Trigonal Ti3S from first principles

Ti3S was modelled from Zr3O (R-3c) by replacing Zr by Ti, then replacing O by S.

Method
Our DFT code relaxed the cell in r2SCAN, with our DFT code's soft PAW datasets, plane waves to 500 eV, Gaussian smearing of 0.1 eV. A copy was also relaxed with the hybrid HSE06 (our DFT code) and PBEsol (our DFT code).

Computing times, on virtual CPUs of a shared AMD EPYC server
Method | k-points | One run
r2SCAN (our DFT code) | 8×8×8 | 45 s on 1 CPU
PBEsol (our DFT code) | 8×8×8 | 50 s on 1 CPU
r2SCAN (our DFT code, second run) | 8×8×8 | 43 s on 1 CPU
HSE06 (our DFT code) | 7×7×7 | 46 s on 6 CPUs
One run is the wall time to compute the 8-atom cell from scratch, at fixed geometry with those k-points, plus any analysis of its bands, orbitals and charges, which differs between methods.

The formation energy's elemental references include the S8 molecule. HSE06 tends to make a metal's bands too wide and its moments too large, so a GGA is often nearer to measurement. The density of states is a broadened average over interpolated bands, and can be 20% or more from the value at the Fermi level itself.

Properties
Property | r2SCAN | HSE06 | PBEsol
Formation energy (eV/atom) | −0.682 | −0.657 | −0.682
Volume per atom (Å³) | 17.04 | 16.73 | 16.57
Bulk modulus (GPa) | n/a | 133 | 127
Density of states at E_F (states/eV per atom) | 0.93 | 0.52 | 0.98
Shear modulus (GPa) | n/a | n/a | 31
Debye temperature from elasticity (K) | n/a | n/a | 349

It has no band gap in r2SCAN, and the states at the Fermi level are mainly Ti d. It has none in HSE06 either. VdW-DF2 in the program VASP disagrees on the density of states at E_F, giving 1.28 states/eV per atom. The tight-binding model GFN1-xTB has no result, as it relaxes the crystal to another structure.

Stability
At 0 K, r2SCAN finds no imaginary vibration at the zone centre, though HSE06 finds it unstable, with imaginary vibration at the zone centre (down to 39i cm⁻¹).

Structure
The crystal is trigonal (R-3c). Its primitive cell in fractional coordinates:
a, b, c = 6.184, 6.184, 6.184 Å; α, β, γ = 52.13°, 52.13°, 52.13°
S 0.5 0.5 0.5
S 0 0 0
Ti 0.0599 0.4401 0.75
Ti 0.9401 0.5599 0.25
Ti 0.75 0.0599 0.4401
Ti 0.25 0.9401 0.5599
Ti 0.4401 0.75 0.0599
Ti 0.5599 0.25 0.9401